Relaxed structures: Zr2IrAuSn2

In Zr2IrAuSn2, one Ir atom in 4 was replaced by Fe or Ru. All runs used one cell of 24 atoms, in which the atoms and the lattice relaxed.

Fe substituting for Ir in Zr2IrAuSn2 (R3m), 1 in 4, spin-polarized, relaxed in PBEsol:
{"group": "R3m", "cell": {"a": 8.989, "c": 21.913}, "sites": [["Au", "3a", 0, 0, 0.3741], ["Au", "9b", 0.0003, 0.5002, 0.3738], ["Fe", "3a", 0, 0, 0.8765], ["Ir", "9b", 0.1669, 0.3339, 0.2104], ["Sn", "3a", 0, 0, 0.2461], ["Sn", "3a", 0, 0, 0.7571], ["Sn", "9b", 0.0005, 0.5002, 0.7531], ["Sn", "9b", 0.1715, 0.3431, 0.5784], ["Zr", "3a", 0, 0, 0.5049], ["Zr", "3a", 0, 0, 0.9926], ["Zr", "9b", 0.0046, 0.5023, 0.504], ["Zr", "9b", 0.1673, 0.3345, 0.3297]]}

Ru substituting for Ir in Zr2IrAuSn2 (R3m), 1 in 4, relaxed in PBEsol (doubtful):
{"group": "R3m", "cell": {"a": 9.013, "c": 22.047}, "sites": [["Au", "3a", 0, 0, 0.3741], ["Au", "9b", 0.0002, 0.5001, 0.3739], ["Ir", "9b", 0.1669, 0.3337, 0.2103], ["Ru", "3a", 0, 0, 0.8764], ["Sn", "3a", 0, 0, 0.2463], ["Sn", "3a", 0, 0, 0.7541], ["Sn", "9b", 0.0004, 0.5002, 0.7533], ["Sn", "9b", 0.1678, 0.3357, 0.5795], ["Zr", "3a", 0, 0, 0.5036], ["Zr", "3a", 0, 0, 0.995], ["Zr", "9b", 0.0009, 0.5004, 0.5036], ["Zr", "9b", 0.167, 0.3339, 0.3297]]}
